Relaxed structures: Y2PtZn

One point defect at a time was put into Y2PtZn: Zn vacancy; Y interstitial; O interstitial. The perfect cell has 32 atoms. Its lattice was held, and the atoms relaxed.

A neutral Zn vacancy in Y2PtZn (P4/mmm), 32-atom cell, relaxed in PBE:
{"group": "I4/mmm", "cell": {"a": 10.056, "c": 14.046}, "sites": [["Pt", "4d", 0, 0.5, 0.25], ["Pt", "4e", 0, 0, 0.2523], ["Pt", "8f", 0.25, 0.25, 0.25], ["Y", "16n", 0, 0.2473, 0.1288], ["Y", "16n", 0, 0.2508, 0.3699], ["Zn", "2b", 0, 0, 0.5], ["Zn", "4c", 0, 0.5, 0], ["Zn", "8h", 0.2489, 0.2489, 0.5]]}

A neutral Y interstitial in Y2PtZn (P4/mmm), 32-atom cell, relaxed in PBE:
{"group": "Imm2", "cell": {"a": 10.056, "b": 14.046, "c": 10.056}, "sites": [["Pt", "4d", 0, 0.2407, 0.7319], ["Pt", "4d", 0, 0.2514, 0.2635], ["Pt", "8e", 0.236, 0.2561, 0.4791], ["Y", "2b", 0, 0.5, 0.7853], ["Y", "4d", 0, 0.1107, 0.9755], ["Y", "4d", 0, 0.1236, 0.4899], ["Y", "4d", 0, 0.3181, 0.9909], ["Y", "4d", 0, 0.3663, 0.5052], ["Y", "8e", 0.2366, 0.1364, 0.2313], ["Y", "8e", 0.2442, 0.3749, 0.2331], ["Zn", "2a", 0, 0, 0.233], ["Zn", "2a", 0, 0, 0.7311], ["Zn", "2b", 0, 0.5, 0.0759], ["Zn", "2b", 0, 0.5, 0.3043], ["Zn", "4c", 0.2348, 0.5, 0.4928], ["Zn", "4c", 0.2378, 0.5, 0.9734]]}

A neutral O interstitial in Y2PtZn (P4/mmm), 32-atom cell, relaxed in PBE:
{"group": "Fmmm", "cell": {"a": 14.046, "b": 14.221, "c": 14.221}, "sites": [["O", "4a", 0, 0, 0], ["Pt", "16k", 0.25, 0.1197, 0.25], ["Pt", "16o", 0.248, 0.1281, 0], ["Y", "16n", 0.1232, 0, 0.1182], ["Y", "16n", 0.1317, 0, 0.375], ["Y", "32p", 0.1314, 0.248, 0.372], ["Zn", "8h", 0, 0.1233, 0.5], ["Zn", "8h", 0, 0.1507, 0], ["Zn", "16m", 0, 0.1222, 0.2489]]}
